Relaxed structures: HfSSe

A second layer was laid on a sheet of HfSSe, in different stackings. The atoms and the in-plane lattice relaxed, and the threefold axis kept the layers from sliding.

A sheet of HfSSe, relaxed in PBE+D3(BJ) (VASP):
3
Lattice="3.6695 0 0 -1.8347 3.1778 0 0 0 16.042" pbc="T T F"
S 0 0 6.507
Hf 0 2.119 7.905
Se 1.835 1.059 9.538

A sheet of HfSSe, two layers, parallel, S over Hf, relaxed in PBE+D3(BJ) (VASP):
6
Lattice="3.6657 0 0 -1.8328 3.1746 0 0 0 22.0631" pbc="T T F"
S 0 0 6.466
Hf 0 2.116 7.866
Se 1.833 1.058 9.498
S 0 2.116 12.566
Hf 1.833 1.058 13.962
Se 0 0 15.596

A sheet of HfSSe, two layers, parallel, S over S, relaxed in PBE+D3(BJ) (VASP):
6
Lattice="3.6629 0 0 -1.8315 3.1722 0 0 0 22.0631" pbc="T T F"
S 0 0 6.538
Hf 0 2.115 7.94
Se 1.831 1.057 9.571
S 0 0 12.491
Hf 0 2.115 13.89
Se 1.831 1.057 15.525

A sheet of HfSSe, two layers, parallel, S over Se, relaxed in PBE+D3(BJ) (VASP):
6
Lattice="3.6644 0 0 -1.8322 3.1735 0 0 0 22.7631" pbc="T T F"
S 0 0 6.606
Hf 0 2.116 8.007
Se 1.832 1.058 9.638
S 1.832 1.058 13.125
Hf 0 0 14.522
Se 0 2.116 16.157

A sheet of HfSSe, two layers, turned 180°, S over S, relaxed in PBE+D3(BJ) (VASP):
6
Lattice="3.6655 0 0 -1.8327 3.1744 0 0 0 22.0631" pbc="T T F"
S 0 0 6.499
Hf 0 2.116 7.9
Se 1.833 1.058 9.53
S 0 0 12.533
Hf 1.833 1.058 13.93
Se 0 2.116 15.563
